Computed properties of Mg2V2I3Br5 (Cm)

This crystal was derived from MgVI4 (P2/m) by replacing 62.5% of the I by Br in an ordered pattern.

r2SCAN+D3(BJ): meta-GGA DFT (our DFT code), gave the structure
G0W0@r2SCAN: many-body GW (VASP), at the r2SCAN+D3(BJ) geometry

Computing times, on virtual CPUs of a shared AMD EPYC server
Method | k-points | One run
r2SCAN+D3(BJ) (our DFT code) | 4×4×4 | 3.1 min on 2 CPUs
r2SCAN+D3(BJ)-ATM (our DFT code) | 4×4×4 | 74 s on 2 CPUs
HLE17 (VASP) | 4×4×4 | not given
SCAN0 (VASP) | 2×2×2 | not given
HSE06+D3(BJ) (our DFT code) | 2×2×2 | 2.1 min on 1 CPU
G0W0@r2SCAN (VASP) | 2×2×2 | not given
evGW@r2SCAN (VASP) | 2×2×2 | not given
PBEsol+DMFT (w2dynamics) | 6×6×6 | not given
One run is the wall time to compute the 12-atom cell from scratch, at fixed geometry with those k-points, plus any analysis of its bands, orbitals and charges, which differs between methods. Semilocal runs correct the energies, forces and stresses of HSE06+D3(BJ) (our DFT code) for a coarse k-mesh, and a single run's time leaves them out. DMFT's k-points and times are for primitive cells, which can have fewer atoms, and one run covers its bands and all the iterations of its loop.

The G0W0@r2SCAN gap is rough, as its basis and k-mesh aren't fully converged. Spin-orbit coupling is left out of the properties listed below, though the crystal holds I. The formation energy's elemental references include the Br2 molecule and the I2 molecule. Bulk Mg2V2I3Br5 was computed with parallel spins. At its relaxed geometry under rVV10, the lower of two antiparallel starts ends about 20 meV per magnetic atom lower, so the moment, gap and stability given are not the ground state's.

The crystal is monoclinic, Cm (No. 8), with a = 13.159 Å, b = 7.858 Å, c = 9.158 Å, β = 132.5°. Its sites are Mg 2a (0.9946, 0, 0.994), 2a (0.4987, 0, 0.000); V 4b (0.2496, 0.253, 0.502); I 2a (0.7912, 0, 0.324), 2a (0.2900, 0, 0.326), 2a (0.2065, 0, 0.676); Br 2a (0.7237, 0, 0.674), 4b (0.4807, 0.250, 0.182), 4b (0.0173, 0.251, 0.818).

Property | Method and value
Band gap (eV) | r2SCAN+D3(BJ) gives 2.10, G0W0@r2SCAN gives 3.65
Formation energy (eV/atom) | r2SCAN+D3(BJ) gives −1.517
Spin moment per atom (μB) | r2SCAN+D3(BJ) gives 0.50
Volume per atom (Å³) | r2SCAN+D3(BJ) gives 29.07

In r2SCAN+D3(BJ) the valence edge is mainly V d; the conduction edge is mainly V d. evGW@r2SCAN tends to overestimate gaps. The self-consistent evGW@r2SCAN in the program VASP gives a band gap of 4.37 eV. SCAN0 typically makes a semiconductor's gap 0.7 eV too wide. The hybrid SCAN0 in the program VASP disagrees on the band gap, giving 5.20 eV. Local-orbital LDA in the program GPAW disagrees on the band gap, giving 0.73 eV. Dynamical mean-field theory (PBEsol+DMFT in w2dynamics; U = 5.8 eV and J = 0.64 eV on V d; a static U of 3 eV on Br p and 3 eV on I p) describes the paramagnet at 600 K. Such results depend on U and J. The paramagnet is an insulator, but the Monte Carlo doesn't settle the size of its gap. It has unscreened d moments of up to 3.0 μB.

At 0 K, r2SCAN+D3(BJ) finds no imaginary vibration at the zone centre. Its r2SCAN+D3(BJ) energy of mixing from MgVI4 and MgVBr4 in the P2/m structure is +8 meV/atom.